TaNb2AsO10 (Pm)

This crystal was derived from TaNb2VO10 (Pm; itself made from Ta2O5 by substitution) by replacing V by As.

How was it computed?
VASP relaxed the cell in r2SCAN, with PBE PAW potentials (O, As, Nb_sv, Ta_pv), a 520 eV cutoff, Gaussian smearing of 0.02 eV. That geometry also served for the hybrid HSE06 (VASP). A copy was also relaxed with PBE (VASP).

Computing times, on virtual CPUs of a shared server
Method | k-points | One run
r2SCAN (VASP) | 5×7×2 | not given
r2SCAN (GPAW) | 5×7×2 | 7.6 min on 8 CPUs
PBE (VASP) | 5×7×2 | not given
MS2 (VASP) | 5×7×2 | not given
HSE06 (VASP) | 3×4×1 | not given
One run is the wall time to compute the 14-atom cell from scratch, at fixed geometry with those k-points, plus any analysis of its bands, orbitals and charges, which differs between methods.

A machine-learned potential finds that this structure, once disturbed, distorts and gains at least 6 meV per atom. The HSE06 k-mesh misses a band edge, which was reached by a step of 0.16 eV along the r2SCAN bands.

Where are the atoms?
The crystal is monoclinic (Pm). Its primitive cell in extended XYZ format, in Å:
14
Lattice="5.0783 0 0.1143 0 3.4583 0 0.1822 0 12.1938" pbc="T T T"
O 1.442 0 10.77
O 4.076 0 1.853
O 4.024 0 7.662
O 1.215 0 4.513
O 1.64 1.729 8.719
O 3.678 1.729 3.521
O 4.165 1.729 9.735
O 1.129 1.729 2.424
O 4.791 1.729 0.207
O 2.6 1.729 6.074
As 4.622 1.729 1.945
Nb 3.244 1.729 7.889
Nb 1.988 1.729 4.265
Ta 0.657 1.729 10.54

What does the calculation predict?
Property | Method and value
Band gap (eV) | r2SCAN gives 1.98, HSE06 gives 3.17, PBE gives 1.32
Formation energy (eV/atom) | r2SCAN gives −2.425, PBE gives −2.241
Volume per atom (Å³) | r2SCAN gives 15.29, PBE gives 16.42
Harmonic-mean electron mass (m_e) | r2SCAN gives 1.019, PBE gives 1.250

In r2SCAN the gap is indirect; the valence edge is mainly O p; the conduction edge is mainly Nb d, O p and As s.

What is known of its stability?
At 0 K, the machine-learned potential PET-OMat-S finds it unstable, with imaginary vibration in a supercell of 56 atoms (down to 112i cm⁻¹).